Relaxed structures: NiZnGeO4

The amount of F in NiZnGeO4 was varied, by putting it in place of one O atom (3-fold site) in cells of 42 and 14 atoms. In each cell the atoms and the lattice relaxed.

NiZnGeO4 (Cmcm), spin-polarized, not the ground state, relaxed in HSE06:
{"group": "Cmcm", "cell": {"a": 5.619, "b": 8.768, "c": 6.162}, "sites": [["Ge", "4c", 0, 0.348, 0.25], ["Ni", "4a", 0, 0, 0], ["O", "8f", 0, 0.2324, 0.0215], ["O", "8g", 0.2386, 0.4834, 0.25], ["Zn", "4c", 0, 0.3372, 0.75]]}

F substituting for O (3-fold site) in NiZnGeO4 (Cmcm), 4.17% F, spin-polarized, not the ground state, relaxed in r2SCAN:
42
Lattice="-2.7937 -4.4242 -6.1794 -2.7941 4.4092 -6.1685 5.5862 -0.0079 -6.1732" pbc="T T T"
Ni -0.012 -0.017 -15.427
O -1.463 0.107 -13.888
O 1.465 0.11 -13.884
O -0.088 -2.071 -12.447
Ni 0.012 -0.021 -12.356
O 0.033 2.026 -12.274
O 2.759 -2.396 -12.237
Ge -0.003 3.049 -10.866
Zn 0.024 -3.005 -10.779
Ge 2.793 -1.367 -10.828
O 1.456 -0.161 -10.808
O -4.15 -0.122 -10.798
O -1.437 -0.122 -10.795
Zn 2.771 1.413 -10.759
Zn -2.796 1.476 -10.756
O 1.336 4.253 -10.809
Ge -2.793 -1.253 -10.694
O 0.002 2.008 -9.455
O -2.793 -2.402 -9.407
O 2.789 -2.391 -9.416
Ni 0.019 -0.019 -9.258
O -0.007 -2.06 -9.116
O -2.789 2.365 -9.08
O 2.795 2.363 -9.101
Zn -0.013 3.037 -7.883
Zn 2.791 -1.437 -7.766
O -1.346 -4.295 -7.726
Ge -0.002 -3.086 -7.707
Zn -2.784 -1.452 -7.718
O -1.437 0.129 -7.703
O 1.44 0.139 -7.702
O 4.125 0.133 -7.713
Ge -2.788 1.328 -7.676
Ge 2.788 1.339 -7.688
O -0.003 -2.09 -6.284
O -2.703 2.347 -6.26
Ni 0 -0.098 -6.187
Ni 5.573 -0.015 -6.177
F 0.001 2.118 -6.038
O -1.444 -0.159 -4.651
O 1.444 -0.162 -4.656
Ni -0.01 -0.019 -3.087

F substituting for O (3-fold site) in NiZnGeO4 (Cmcm), 4.17% F, spin-polarized, not the ground state, relaxed in PBEsol:
42
Lattice="-2.7843 -4.4266 -6.1378 -2.7846 4.4134 -6.1283 5.5595 -0.0069 -6.1288" pbc="T T T"
Ni -0.02 -0.018 -15.322
O -1.452 0.101 -13.791
O 1.445 0.098 -13.795
O -0.098 -2.052 -12.345
Ni 0.008 -0.023 -12.272
O 2.737 -2.418 -12.173
O 0.033 2.006 -12.209
Ge 2.776 -1.377 -10.759
Ge -0.007 3.041 -10.798
Zn 0.021 -3.018 -10.7
O 1.435 -0.153 -10.735
O -4.149 -0.108 -10.73
O -1.425 -0.108 -10.722
Zn 2.753 1.404 -10.68
Zn -2.792 1.473 -10.676
O 1.334 4.263 -10.733
Ge -2.787 -1.246 -10.612
O 0 1.988 -9.38
O -2.784 -2.425 -9.343
O 2.773 -2.413 -9.344
Ni 0.016 -0.019 -9.194
O -0.013 -2.04 -9.062
O -2.778 2.389 -9.023
O 2.781 2.385 -9.047
Zn -0.02 3.058 -7.846
O -1.354 -4.302 -7.671
Zn -2.769 -1.444 -7.674
Zn 2.774 -1.428 -7.718
O 4.114 0.124 -7.663
Ge -0.004 -3.078 -7.649
O -1.423 0.121 -7.647
O 1.421 0.131 -7.644
Ge -2.782 1.334 -7.619
Ge 2.775 1.348 -7.63
O -0.004 -2.07 -6.223
O -2.69 2.368 -6.202
Ni -0.003 -0.097 -6.141
Ni 5.544 -0.018 -6.133
F -0.003 2.134 -6.005
O -1.432 -0.151 -4.623
O 1.428 -0.155 -4.625
Ni -0.012 -0.019 -3.069

F substituting for O (3-fold site) in NiZnGeO4 (Cmcm), 12.5% F, spin-polarized, not the ground state, relaxed in r2SCAN:
14
Lattice="2.7692 -4.5132 -0.1057 2.7692 4.5132 0.1057 0 0.1471 6.1584" pbc="T T T"
O 2.769 2.337 0.07
Ni 2.769 4.385 0.11
Ge 2.769 -1.192 1.357
O 1.39 -0.013 1.613
O 4.148 -0.013 1.613
Zn 2.769 1.541 1.812
O 2.769 -2.328 2.725
Ni 2.769 -4.375 2.998
O 2.769 2.531 3.442
Zn 2.769 -1.285 4.31
O 1.456 0.215 4.658
O 4.083 0.215 4.658
Ge 2.769 1.452 4.815
F 2.769 -2.515 5.846

F substituting for O (3-fold site) in NiZnGeO4 (Cmcm), 12.5% F, spin-polarized, not the ground state, relaxed in PBEsol:
14
Lattice="2.7713 -4.5033 -0.0239 2.7713 4.5033 0.0239 0 0.0348 6.1718" pbc="T T T"
Ge 2.771 -1.276 1.518
O 1.4 -0.109 1.53
O 4.142 -0.109 1.53
Zn 2.771 1.475 1.7
O 2.771 -2.455 2.83
Ni 2.771 4.512 3.122
O 2.771 2.454 3.338
Zn 2.771 -1.337 4.375
O 1.427 0.145 4.656
O 4.115 0.145 4.656
Ge 2.771 1.383 4.741
F 2.771 -2.342 6.154
O 2.771 2.397 6.178
Ni 2.771 4.421 6.179

F substituting for O (3-fold site) in NiZnGeO4 (Cmcm), 12.5% F, spin-polarized, not the ground state, relaxed in HSE06:
14
Lattice="2.783 -4.5279 -0.1043 2.783 4.5279 0.1043 0 0.1452 6.1824" pbc="T T T"
Ni 2.783 4.397 0.109
Ge 2.783 -1.189 1.387
O 1.404 -0.013 1.622
O 4.162 -0.013 1.622
Zn 2.783 1.543 1.801
O 2.783 -2.318 2.754
Ni 2.783 -4.388 3.012
O 2.783 2.521 3.447
Zn 2.783 -1.288 4.351
O 1.47 0.22 4.676
O 4.096 0.22 4.676
Ge 2.783 1.45 4.821
F 2.783 -2.535 5.857
O 2.783 2.481 6.233
